Relaxed structures: Sc3Pt2Au

In Sc3Pt2Au, every Sc atom was replaced by Mg, Ti or Hf. Each began in the structure of Sc3Pt2Au, and the atoms and the lattice relaxed within its symmetry.

Sc3Pt2Au (P4/mmm), relaxed in OFR2 (VASP):
{"group": "P4/mmm", "cell": {"a": 3.289, "c": 9.973}, "sites": [["Au", "1d", 0.5, 0.5, 0.5], ["Pt", "2h", 0.5, 0.5, 0.1622], ["Sc", "1a", 0, 0, 0], ["Sc", "2g", 0, 0, 0.3252]]}

Sc3Pt2Au (P4/mmm), relaxed in HSE06 (our DFT code):
{"group": "P4/mmm", "cell": {"a": 3.303, "c": 10.097}, "sites": [["Au", "1d", 0.5, 0.5, 0.5], ["Pt", "2h", 0.5, 0.5, 0.1613], ["Sc", "1a", 0, 0, 0], ["Sc", "2g", 0, 0, 0.3197]]}

Mg3Pt2Au (P4/mmm), relaxed in PBEsol (our DFT code):
{"group": "P4/mmm", "cell": {"a": 3.016, "c": 10.538}, "sites": [["Au", "1d", 0.5, 0.5, 0.5], ["Mg", "1a", 0, 0, 0], ["Mg", "2g", 0, 0, 0.3217], ["Pt", "2h", 0.5, 0.5, 0.1622]]}

Mg3Pt2Au (P4/mmm), relaxed in OFR2 (VASP):
{"group": "P4/mmm", "cell": {"a": 3.012, "c": 10.482}, "sites": [["Au", "1d", 0.5, 0.5, 0.5], ["Mg", "1a", 0, 0, 0], ["Mg", "2g", 0, 0, 0.3218], ["Pt", "2h", 0.5, 0.5, 0.1624]]}

Mg3Pt2Au (P4/mmm), relaxed in HSE06 (our DFT code):
{"group": "P4/mmm", "cell": {"a": 3.034, "c": 10.571}, "sites": [["Au", "1d", 0.5, 0.5, 0.5], ["Mg", "1a", 0, 0, 0], ["Mg", "2g", 0, 0, 0.3192], ["Pt", "2h", 0.5, 0.5, 0.1619]]}

Ti3Pt2Au (P4/mmm), unstable to distortion according to a learned potential, relaxed in PBEsol (our DFT code):
{"group": "P4/mmm", "cell": {"a": 3.391, "c": 8.216}, "sites": [["Au", "1d", 0.5, 0.5, 0.5], ["Pt", "2h", 0.5, 0.5, 0.1661], ["Ti", "1a", 0, 0, 0], ["Ti", "2g", 0, 0, 0.3228]]}

Ti3Pt2Au (P4/mmm), unstable to distortion according to a learned potential, relaxed in OFR2 (VASP):
{"group": "P4/mmm", "cell": {"a": 3.402, "c": 8.215}, "sites": [["Au", "1d", 0.5, 0.5, 0.5], ["Pt", "2h", 0.5, 0.5, 0.1661], ["Ti", "1a", 0, 0, 0], ["Ti", "2g", 0, 0, 0.3231]]}

Ti3Pt2Au (P4/mmm), unstable to distortion according to a learned potential, relaxed in HSE06 (our DFT code):
{"group": "P4/mmm", "cell": {"a": 3.419, "c": 8.226}, "sites": [["Au", "1d", 0.5, 0.5, 0.5], ["Pt", "2h", 0.5, 0.5, 0.1664], ["Ti", "1a", 0, 0, 0], ["Ti", "2g", 0, 0, 0.3197]]}

Hf3Pt2Au (P4/mmm), unstable to distortion according to a learned potential, relaxed in PBEsol (our DFT code):
{"group": "P4/mmm", "cell": {"a": 3.362, "c": 9.671}, "sites": [["Au", "1d", 0.5, 0.5, 0.5], ["Hf", "1a", 0, 0, 0], ["Hf", "2g", 0, 0, 0.3245], ["Pt", "2h", 0.5, 0.5, 0.1639]]}

Hf3Pt2Au (P4/mmm), unstable to distortion according to a learned potential, relaxed in OFR2 (VASP):
{"group": "P4/mmm", "cell": {"a": 3.357, "c": 9.674}, "sites": [["Au", "1d", 0.5, 0.5, 0.5], ["Hf", "1a", 0, 0, 0], ["Hf", "2g", 0, 0, 0.3245], ["Pt", "2h", 0.5, 0.5, 0.1644]]}

Hf3Pt2Au (P4/mmm), unstable to distortion according to a learned potential, relaxed in HSE06 (our DFT code):
{"group": "P4/mmm", "cell": {"a": 3.352, "c": 10.011}, "sites": [["Au", "1d", 0.5, 0.5, 0.5], ["Hf", "1a", 0, 0, 0], ["Hf", "2g", 0, 0, 0.323], ["Pt", "2h", 0.5, 0.5, 0.1667]]}

Ti3Pt2Au (P4/mmm), held on the lattice of Sc3Pt2Au, spin-polarized, relaxed in r2SCAN (our DFT code):
{"group": "P4/mmm", "cell": {"a": 3.304, "c": 10.031}, "sites": [["Au", "1d", 0.5, 0.5, 0.5], ["Pt", "2h", 0.5, 0.5, 0.143], ["Ti", "1a", 0, 0, 0], ["Ti", "2g", 0, 0, 0.3188]]}

Ti3Pt2Au (P4/mmm), held on the lattice of Sc3Pt2Au, spin-polarized, relaxed in PBEsol (our DFT code):
{"group": "P4/mmm", "cell": {"a": 3.279, "c": 9.952}, "sites": [["Au", "1d", 0.5, 0.5, 0.5], ["Pt", "2h", 0.5, 0.5, 0.1532], ["Ti", "1a", 0, 0, 0], ["Ti", "2g", 0, 0, 0.3155]]}

Ti3Pt2Au (P4/mmm), held on the lattice of Sc3Pt2Au, spin-polarized, relaxed in OFR2 (VASP):
{"group": "P4/mmm", "cell": {"a": 3.288, "c": 9.975}, "sites": [["Au", "1d", 0.5, 0.5, 0.5], ["Pt", "2h", 0.5, 0.5, 0.1448], ["Ti", "1a", 0, 0, 0], ["Ti", "2g", 0, 0, 0.3191]]}

Ti3Pt2Au (P4/mmm), held on the lattice of Sc3Pt2Au, spin-polarized, relaxed in HSE06 (our DFT code):
{"group": "P4/mmm", "cell": {"a": 3.303, "c": 10.097}, "sites": [["Au", "1d", 0.5, 0.5, 0.5], ["Pt", "2h", 0.5, 0.5, 0.1385], ["Ti", "1a", 0, 0, 0], ["Ti", "2g", 0, 0, 0.3205]]}
